Relaxed structures: Zr3N2S

In Zr3N2S, one S atom in 6 was replaced by C, Se or Br. All runs used one cell of 36 atoms, in which the atoms and the lattice relaxed.

Zr3N2S (P63/mmc), relaxed in PBEsol:
{"group": "P6_3/mmc", "cell": {"a": 3.259, "c": 17.556}, "sites": [["N", "4f", "1/3", "2/3", 0.5725], ["S", "2b", 0, 0, 0.25], ["Zr", "2a", 0, 0, 0], ["Zr", "4f", "1/3", "2/3", 0.1473]]}

Zr3N2S (P63/mmc), relaxed in r2SCAN+SOC:
{"group": "P6_3/mmc", "cell": {"a": 3.29, "c": 17.689}, "sites": [["N", "4f", "1/3", "2/3", 0.5719], ["S", "2b", 0, 0, 0.25], ["Zr", "2a", 0, 0, 0], ["Zr", "4f", "1/3", "2/3", 0.1472]]}

Zr3N2S (P63/mmc), relaxed in HSE06:
{"group": "P6_3/mmc", "cell": {"a": 3.267, "c": 17.635}, "sites": [["N", "4f", "1/3", "2/3", 0.5717], ["S", "2b", 0, 0, 0.25], ["Zr", "2a", 0, 0, 0], ["Zr", "4f", "1/3", "2/3", 0.1474]]}

C substituting for S in Zr3N2S (P63/mmc), 1 in 6, relaxed in r2SCAN:
{"group": "P-62m", "cell": {"a": 5.722, "c": 17.332}, "sites": [["C", "1b", 0, 0, 0.5], ["N", "6i", 0, 0.339, 0.3282], ["N", "6i", 0, 0.6644, 0.1805], ["S", "1a", 0, 0, 0], ["S", "2c", "1/3", "2/3", 0], ["S", "2d", "1/3", "2/3", 0.5], ["Zr", "2e", 0, 0, 0.2525], ["Zr", "4h", "1/3", "2/3", 0.2549], ["Zr", "6i", 0, 0.3314, 0.1046], ["Zr", "6i", 0, 0.6921, 0.4041]]}

C substituting for S in Zr3N2S (P63/mmc), 1 in 6, relaxed in PBEsol:
{"group": "P-62m", "cell": {"a": 5.659, "c": 17.254}, "sites": [["C", "1b", 0, 0, 0.5], ["N", "6i", 0, 0.3369, 0.328], ["N", "6i", 0, 0.6652, 0.1799], ["S", "1a", 0, 0, 0], ["S", "2c", "1/3", "2/3", 0], ["S", "2d", "1/3", "2/3", 0.5], ["Zr", "2e", 0, 0, 0.2527], ["Zr", "4h", "1/3", "2/3", 0.2548], ["Zr", "6i", 0, 0.3322, 0.1043], ["Zr", "6i", 0, 0.6876, 0.4038]]}

C substituting for S in Zr3N2S (P63/mmc), 1 in 6, relaxed in r2SCAN+SOC:
{"group": "P-62m", "cell": {"a": 5.722, "c": 17.331}, "sites": [["C", "1b", 0, 0, 0.5], ["N", "6i", 0, 0.339, 0.3282], ["N", "6i", 0, 0.6644, 0.1805], ["S", "1a", 0, 0, 0], ["S", "2c", "1/3", "2/3", 0], ["S", "2d", "1/3", "2/3", 0.5], ["Zr", "2e", 0, 0, 0.2525], ["Zr", "4h", "1/3", "2/3", 0.2549], ["Zr", "6i", 0, 0.3314, 0.1046], ["Zr", "6i", 0, 0.6921, 0.4041]]}

C substituting for S in Zr3N2S (P63/mmc), 1 in 6, relaxed in HSE06:
{"group": "P-62m", "cell": {"a": 5.673, "c": 17.324}, "sites": [["C", "1b", 0, 0, 0.5], ["N", "6i", 0, 0.3373, 0.3276], ["N", "6i", 0, 0.6645, 0.1808], ["S", "1a", 0, 0, 0], ["S", "2c", "1/3", "2/3", 0], ["S", "2d", "1/3", "2/3", 0.5], ["Zr", "2e", 0, 0, 0.253], ["Zr", "4h", "1/3", "2/3", 0.2551], ["Zr", "6i", 0, 0.3311, 0.1042], ["Zr", "6i", 0, 0.6895, 0.4041]]}

Se substituting for S in Zr3N2S (P63/mmc), 1 in 6, relaxed in r2SCAN:
{"group": "P-62m", "cell": {"a": 5.712, "c": 17.748}, "sites": [["N", "6i", 0, 0.3307, 0.3203], ["N", "6i", 0, 0.6671, 0.1771], ["S", "1a", 0, 0, 0], ["S", "2c", "1/3", "2/3", 0], ["S", "2d", "1/3", "2/3", 0.5], ["Se", "1b", 0, 0, 0.5], ["Zr", "2e", 0, 0, 0.2499], ["Zr", "4h", "1/3", "2/3", 0.248], ["Zr", "6i", 0, 0.3331, 0.1023], ["Zr", "6i", 0, 0.6581, 0.395]]}

Se substituting for S in Zr3N2S (P63/mmc), 1 in 6, relaxed in PBEsol:
{"group": "P-62m", "cell": {"a": 5.656, "c": 17.628}, "sites": [["N", "6i", 0, 0.3312, 0.3208], ["N", "6i", 0, 0.667, 0.1765], ["S", "1a", 0, 0, 0], ["S", "2c", "1/3", "2/3", 0], ["S", "2d", "1/3", "2/3", 0.5], ["Se", "1b", 0, 0, 0.5], ["Zr", "2e", 0, 0, 0.2493], ["Zr", "4h", "1/3", "2/3", 0.2483], ["Zr", "6i", 0, 0.3338, 0.1021], ["Zr", "6i", 0, 0.6598, 0.395]]}

Se substituting for S in Zr3N2S (P63/mmc), 1 in 6, relaxed in r2SCAN+SOC:
{"group": "P-62m", "cell": {"a": 5.713, "c": 17.749}, "sites": [["N", "6i", 0, 0.3307, 0.3203], ["N", "6i", 0, 0.6671, 0.1771], ["S", "1a", 0, 0, 0], ["S", "2c", "1/3", "2/3", 0], ["S", "2d", "1/3", "2/3", 0.5], ["Se", "1b", 0, 0, 0.5], ["Zr", "2e", 0, 0, 0.2499], ["Zr", "4h", "1/3", "2/3", 0.248], ["Zr", "6i", 0, 0.3329, 0.1023], ["Zr", "6i", 0, 0.6582, 0.3949]]}

Se substituting for S in Zr3N2S (P63/mmc), 1 in 6, relaxed in HSE06:
{"group": "P-62m", "cell": {"a": 5.671, "c": 17.697}, "sites": [["N", "6i", 0, 0.3314, 0.3201], ["N", "6i", 0, 0.6669, 0.1773], ["S", "1a", 0, 0, 0], ["S", "2c", "1/3", "2/3", 0], ["S", "2d", "1/3", "2/3", 0.5], ["Se", "1b", 0, 0, 0.5], ["Zr", "2e", 0, 0, 0.2498], ["Zr", "4h", "1/3", "2/3", 0.2481], ["Zr", "6i", 0, 0.3325, 0.1022], ["Zr", "6i", 0, 0.6593, 0.3951]]}

Br substituting for S in Zr3N2S (P63/mmc), 1 in 6, relaxed in r2SCAN:
{"group": "P-62m", "cell": {"a": 5.703, "c": 17.856}, "sites": [["Br", "1b", 0, 0, 0.5], ["N", "6i", 0, 0.3308, 0.3188], ["N", "6i", 0, 0.6679, 0.1762], ["S", "1a", 0, 0, 0], ["S", "2c", "1/3", "2/3", 0], ["S", "2d", "1/3", "2/3", 0.5], ["Zr", "2e", 0, 0, 0.2489], ["Zr", "4h", "1/3", "2/3", 0.2458], ["Zr", "6i", 0, 0.3338, 0.1019], ["Zr", "6i", 0, 0.6506, 0.3927]]}

Br substituting for S in Zr3N2S (P63/mmc), 1 in 6, relaxed in PBEsol:
{"group": "P-62m", "cell": {"a": 5.644, "c": 17.722}, "sites": [["Br", "1b", 0, 0, 0.5], ["N", "6i", 0, 0.3315, 0.3196], ["N", "6i", 0, 0.6672, 0.1758], ["S", "1a", 0, 0, 0], ["S", "2c", "1/3", "2/3", 0], ["S", "2d", "1/3", "2/3", 0.5], ["Zr", "2e", 0, 0, 0.2485], ["Zr", "4h", "1/3", "2/3", 0.2464], ["Zr", "6i", 0, 0.3331, 0.1017], ["Zr", "6i", 0, 0.6536, 0.3932]]}

Br substituting for S in Zr3N2S (P63/mmc), 1 in 6, relaxed in r2SCAN+SOC:
{"group": "P-62m", "cell": {"a": 5.701, "c": 17.861}, "sites": [["Br", "1b", 0, 0, 0.5], ["N", "6i", 0, 0.3309, 0.3188], ["N", "6i", 0, 0.6677, 0.1762], ["S", "1a", 0, 0, 0], ["S", "2c", "1/3", "2/3", 0], ["S", "2d", "1/3", "2/3", 0.5], ["Zr", "2e", 0, 0, 0.249], ["Zr", "4h", "1/3", "2/3", 0.2458], ["Zr", "6i", 0, 0.3331, 0.1018], ["Zr", "6i", 0, 0.6507, 0.3928]]}
